Relaxed structures: CrRu3

Films of CrRu3 with (001) faces were cut to different thicknesses. Each has the bulk's composition, and bare surfaces. Indices refer to the conventional cell of the ordered crystal (Pmmn). On the hexagonal axes of the simpler crystal in which Cr and Ru aren't told apart, (001) is of the type {10-10}. The in-plane lattice was held at the bulk's, and all atoms relaxed.

CrRu3 (Pmmn), relaxed in r2SCAN:
{"group": "Pmmn", "origin": 2, "cell": {"a": 4.203, "b": 5.352, "c": 4.633}, "sites": [["Cr", "2a", 0.25, 0.25, 0.1621], ["Ru", "2b", 0.25, 0.75, 0.1594], ["Ru", "4e", 0.25, 0.5013, 0.6712]]}

CrRu3 (Pmmn), relaxed in r2SCAN+rVV10:
{"group": "Pmmn", "origin": 2, "cell": {"a": 4.194, "b": 5.337, "c": 4.62}, "sites": [["Cr", "2a", 0.25, 0.25, 0.1625], ["Ru", "2b", 0.25, 0.75, 0.1595], ["Ru", "4e", 0.25, 0.5013, 0.671]]}

The (001) surface of CrRu3 (Pmmn), 4.6 Å film, relaxed in r2SCAN:
8
Lattice="4.2031 0 0 0 5.3519 0 0 0 16.0355" pbc="T T F"
Ru 2.102 1.32 6.598
Ru 2.102 4.032 6.598
Ru 0 2.676 7.243
Cr 0 0 7.376
Cr 2.102 2.676 8.66
Ru 2.102 0 8.793
Ru 0 1.356 9.437
Ru 0 3.996 9.437

The (001) surface of CrRu3 (Pmmn), 4.6 Å film, relaxed in PBEsol:
8
Lattice="4.1922 0 0 0 5.3251 0 0 0 16.0355" pbc="T T F"
Ru 2.096 1.316 6.607
Ru 2.096 4.009 6.607
Ru 0 2.663 7.246
Cr 0 0 7.368
Cr 2.096 2.663 8.668
Ru 2.096 0 8.79
Ru 0 1.346 9.429
Ru 0 3.979 9.429

The (001) surface of CrRu3 (Pmmn), 4.6 Å film, relaxed in r2SCAN+rVV10:
8
Lattice="4.1948 0 0 0 5.3375 0 0 0 16.0355" pbc="T T F"
Ru 2.097 1.317 6.595
Ru 2.097 4.02 6.595
Ru 0 2.669 7.246
Cr 0 0 7.376
Cr 2.097 2.669 8.66
Ru 2.097 0 8.789
Ru 0 1.351 9.44
Ru 0 3.986 9.44

The (001) surface of CrRu3 (Pmmn), 9.2 Å film, relaxed in r2SCAN:
16
Lattice="4.2031 0 0 0 5.3519 0 0 0 20.6444" pbc="T T F"
Ru 2.102 1.334 6.56
Ru 2.102 4.018 6.56
Ru 0 2.676 7.253
Cr 0 0 7.353
Ru 2.102 0 8.73
Cr 2.102 2.676 8.729
Ru 0 1.347 9.505
Ru 0 4.005 9.505
Ru 2.102 1.329 11.139
Ru 2.102 4.023 11.139
Cr 0 0 11.915
Ru 0 2.676 11.915
Cr 2.102 2.676 13.291
Ru 2.102 0 13.392
Ru 0 1.342 14.084
Ru 0 4.01 14.084

The (001) surface of CrRu3 (Pmmn), 9.2 Å film, relaxed in PBEsol:
16
Lattice="4.1922 0 0 0 5.3251 0 0 0 20.6444" pbc="T T F"
Ru 2.096 1.327 6.582
Ru 2.096 3.998 6.582
Ru 0 2.663 7.27
Cr 0 0 7.352
Ru 2.096 0 8.744
Cr 2.096 2.663 8.743
Ru 0 1.34 9.512
Ru 0 3.985 9.512
Ru 2.096 1.323 11.132
Ru 2.096 4.002 11.132
Cr 0 0 11.902
Ru 0 2.663 11.9
Cr 2.096 2.663 13.292
Ru 2.096 0 13.375
Ru 0 1.336 14.062
Ru 0 3.989 14.062

The (001) surface of CrRu3 (Pmmn), 9.2 Å film, relaxed in r2SCAN+rVV10:
16
Lattice="4.1948 0 0 0 5.3375 0 0 0 20.6444" pbc="T T F"
Ru 2.097 1.33 6.565
Ru 2.097 4.007 6.565
Ru 0 2.669 7.26
Cr 0 0 7.356
Ru 2.097 0 8.734
Cr 2.097 2.669 8.735
Ru 0 1.344 9.509
Ru 0 3.994 9.509
Ru 2.097 1.325 11.135
Ru 2.097 4.012 11.135
Cr 0 0 11.909
Ru 0 2.669 11.91
Cr 2.097 2.669 13.288
Ru 2.097 0 13.385
Ru 0 1.339 14.079
Ru 0 3.999 14.079

The (001) surface of CrRu3 (Pmmn), 13.8 Å film, relaxed in r2SCAN:
24
Lattice="4.2031 0 0 0 5.3519 0 0 0 25.2534" pbc="T T F"
Ru 2.102 1.339 6.55
Ru 2.102 4.013 6.55
Ru 0 2.676 7.235
Cr 0 0 7.35
Ru 2.102 0 8.729
Cr 2.102 2.676 8.713
Ru 0 1.348 9.498
Ru 0 4.003 9.498
Ru 2.102 1.329 11.11
Ru 2.102 4.023 11.11
Cr 0 0 11.865
Ru 0 2.676 11.903
Ru 2.102 0 13.35
Cr 2.102 2.676 13.389
Ru 0 1.347 14.143
Ru 0 4.005 14.143
Ru 2.102 1.327 15.755
Ru 2.102 4.024 15.755
Cr 0 0 16.541
Ru 0 2.676 16.524
Cr 2.102 2.676 17.903
Ru 2.102 0 18.018
Ru 0 1.337 18.703
Ru 0 4.015 18.703

The (001) surface of CrRu3 (Pmmn), 13.8 Å film, relaxed in PBEsol:
24
Lattice="4.1922 0 0 0 5.3251 0 0 0 25.2534" pbc="T T F"
Ru 2.096 1.332 6.583
Ru 2.096 3.993 6.583
Ru 0 2.663 7.264
Cr 0 0 7.362
Cr 2.096 2.663 8.737
Ru 2.096 0 8.754
Ru 0 1.341 9.519
Ru 0 3.985 9.519
Ru 2.096 1.323 11.117
Ru 2.096 4.002 11.117
Cr 0 0 11.864
Ru 0 2.663 11.903
Ru 2.096 0 13.351
Cr 2.096 2.663 13.389
Ru 0 1.34 14.137
Ru 0 3.986 14.137
Ru 2.096 1.322 15.735
Ru 2.096 4.003 15.735
Cr 0 0 16.517
Ru 0 2.663 16.499
Cr 2.096 2.663 17.892
Ru 2.096 0 17.989
Ru 0 1.331 18.671
Ru 0 3.995 18.671

The (001) surface of CrRu3 (Pmmn), 13.8 Å film, relaxed in r2SCAN+rVV10:
24
Lattice="4.1948 0 0 0 5.3375 0 0 0 25.2534" pbc="T T F"
Ru 2.097 1.335 6.562
Ru 2.097 4.002 6.562
Ru 0 2.669 7.249
Cr 0 0 7.36
Ru 2.097 0 8.74
Cr 2.097 2.669 8.725
Ru 0 1.345 9.508
Ru 0 3.993 9.508
Ru 2.097 1.326 11.113
Ru 2.097 4.012 11.113
Cr 0 0 11.865
Ru 0 2.669 11.904
Ru 2.097 0 13.349
Cr 2.097 2.669 13.388
Ru 0 1.343 14.14
Ru 0 3.994 14.14
Ru 2.097 1.324 15.745
Ru 2.097 4.014 15.745
Cr 0 0 16.529
Ru 0 2.669 16.514
Cr 2.097 2.669 17.893
Ru 2.097 0 18.005
Ru 0 1.333 18.692
Ru 0 4.004 18.692
